Computed properties of Nb3MoAs6 (Cm)

This crystal was built from Mo2As3 (C2/m) by replacing 75% of the Mo by Nb in an ordered pattern.

The geometry is from r2SCAN (500 eV cutoff) under symmetry constraints. Single-point runs followed with the hybrid HSE06. Values from PBEsol and the machine-learned potential PET-OMAD-S follow a separate relaxation.

Computing times, on virtual CPUs of a shared AMD EPYC server
Method | k-points | One run
r2SCAN | 10×10×10 | 3.2 min on 4 CPUs
PBEsol | 10×10×10 | 3.4 min on 2 CPUs
HSE06 | 10×10×10 | 5.1 min on 16 CPUs
PET-OMAD-S | n/a | under 1 s on 1 CPU
One run is the wall time to compute the 10-atom cell from scratch, at fixed geometry with those k-points, plus any analysis of its bands, orbitals and charges, which differs between methods.

HSE06 tends to make a metal's bands too wide and its moments too large, so a GGA is often nearer to measurement. The density of states is a broadened average over interpolated bands, and can be 20% or more from the value at the Fermi level itself.

The crystal is monoclinic, Cm (No. 8), with a = 13.692 Å, b = 3.349 Å, c = 9.909 Å, β = 124.1°. Its sites are As 2a (0.9074, 0, 0.194), 2a (0.0924, 0, 0.815), 2a (0.6363, 0, 0.552), 2a (0.3629, 0, 0.444), 2a (0.6022, 0, 0.124), 2a (0.4002, 0, 0.872); Nb 2a (0.8558, 0, 0.638), 2a (0.1415, 0, 0.356), 2a (0.7544, 0, 0.878); Mo 2a (0.2468, 0, 0.127).

At 0 K, PET-OMAD-S finds no imaginary vibration in a supercell of 80 atoms. Its r2SCAN energy of mixing from Mo2As3 and Nb2As3 in the C2/m structure is −9 meV/atom.

Property | Method and value
Formation energy (eV/atom) | r2SCAN gives −0.478, PBEsol gives −0.449, PET-OMAD-S gives −0.417
Volume per atom (Å³) | r2SCAN gives 18.82, PBEsol gives 18.04, PET-OMAD-S gives 18.11
Bulk modulus (GPa) | PET-OMAD-S gives 101
Density of states within 0.4 eV of E_F (states/eV per atom) | r2SCAN gives 0.43, HSE06 gives 0.33, PBEsol gives 0.42

It has no band gap in r2SCAN, and the states at the Fermi level are mainly Nb d and As p. It has none in HSE06 either.